Relaxed structures: CrN

The crystal structure of CrN was changed from P63/mmc to WC type or P63mc. The composition was held, and the atoms and the lattice relaxed within each structure's symmetry.

CrN (P63mc), unstable to distortion according to a learned potential, relaxed in r2SCAN (VASP):
{"group": "P6_3mc", "cell": {"a": 5.439, "c": 5.076}, "sites": [["Cr", "2a", 0, 0, 0.4833], ["Cr", "6c", 0.0305, 0.5153, 0.9946], ["N", "2b", "1/3", "2/3", 0.7245], ["N", "6c", 0.1663, 0.3326, 0.2451]]}
